Relaxed structures: TiCoNiAl

In TiCoNiAl, every Ti atom was replaced by Ta or Pt. Each began in the structure of TiCoNiAl, and the atoms and the lattice relaxed within its symmetry.

TiCoNiAl (P4mm), spin-polarized, relaxed in PBEsol (Quantum ESPRESSO) (doubtful):
{"group": "P4mm", "cell": {"a": 2.92, "c": 5.756}, "sites": [["Al", "1b", 0.5, 0.5, 0.7489], ["Co", "1a", 0, 0, 0.0063], ["Ni", "1a", 0, 0, 0.5024], ["Ti", "1b", 0.5, 0.5, 0.2424]]}

TaCoNiAl (P4mm), relaxed in PBE (VASP):
{"group": "P4mm", "cell": {"a": 2.804, "c": 6.638}, "sites": [["Al", "1b", 0.5, 0.5, 0.7552], ["Co", "1a", 0, 0, 0.9748], ["Ni", "1a", 0, 0, 0.5272], ["Ta", "1b", 0.5, 0.5, 0.2428]]}

PtCoNiAl (P4mm), spin-polarized, unstable to distortion according to a learned potential, relaxed in PBEsol (Quantum ESPRESSO):
{"group": "P4mm", "cell": {"a": 2.748, "c": 6.431}, "sites": [["Al", "1b", 0.5, 0.5, 0.7469], ["Co", "1a", 0, 0, 0.9834], ["Ni", "1a", 0, 0, 0.523], ["Pt", "1b", 0.5, 0.5, 0.2467]]}

PtCoNiAl (P4mm), held on the lattice of TiCoNiAl, spin-polarized, relaxed in PBE (VASP):
{"group": "P4mm", "cell": {"a": 2.983, "c": 5.738}, "sites": [["Al", "1b", 0.5, 0.5, 0.7447], ["Co", "1a", 0, 0, 0.9831], ["Ni", "1a", 0, 0, 0.5249], ["Pt", "1b", 0.5, 0.5, 0.2472]]}
